Relaxed structures: MgMn6Sn6

In MgMn6Sn6, the spins of the Mn atoms were started parallel, alternating in sign from one plane of Mn to the next, or absent. Indices refer to the conventional cell of the ordered crystal (P6/mmm). The atoms, the lattice and the sizes of the moments relaxed in each state.

MgMn6Sn6 (P6/mmm), spins ferromagnetic, relaxed in PBEsol (Quantum ESPRESSO):
{"group": "P6/mmm", "cell": {"a": 5.362, "c": 8.798}, "sites": [["Mg", "1a", 0, 0, 0], ["Mn", "6i", 0, 0.5, 0.249], ["Sn", "2c", "1/3", "2/3", 0], ["Sn", "2d", "1/3", "2/3", 0.5], ["Sn", "2e", 0, 0, 0.3231]]}

MgMn6Sn6 (started in P6/mmm), spins alternating (0001) planes, relaxed in PBEsol (Quantum ESPRESSO):
{"group": "P6mm", "cell": {"a": 5.375, "c": 8.804}, "sites": [["Mg", "1a", 0, 0, 0.9999], ["Mn", "3c", 0, 0.5, 0.2489], ["Mn", "3c", 0, 0.5, 0.7512], ["Sn", "1a", 0, 0, 0.3275], ["Sn", "1a", 0, 0, 0.6723], ["Sn", "2b", "1/3", "2/3", 0.0001], ["Sn", "2b", "1/3", "2/3", 0.5]]}

MgMn6Sn6 (started in P6/mmm), spins alternating (10-11) planes, relaxed in PBEsol (Quantum ESPRESSO):
{"group": "Cmm2", "cell": {"a": 5.383, "b": 9.272, "c": 8.938}, "sites": [["Mg", "2a", 0, 0, 0.9999], ["Mn", "2b", 0, 0.5, 0.2478], ["Mn", "2b", 0, 0.5, 0.7522], ["Mn", "4c", 0.25, 0.25, 0.2487], ["Mn", "4c", 0.25, 0.25, 0.7514], ["Sn", "2a", 0, 0, 0.3253], ["Sn", "2a", 0, 0, 0.6746], ["Sn", "4e", 0, 0.3316, 0], ["Sn", "4e", 0, 0.3337, 0.5]]}

MgMn6Sn6 (P6/mmm), no spin, relaxed in PBEsol (Quantum ESPRESSO):
{"group": "P6/mmm", "cell": {"a": 5.236, "c": 8.758}, "sites": [["Mg", "1a", 0, 0, 0], ["Mn", "6i", 0, 0.5, 0.2469], ["Sn", "2c", "1/3", "2/3", 0], ["Sn", "2d", "1/3", "2/3", 0.5], ["Sn", "2e", 0, 0, 0.3311]]}
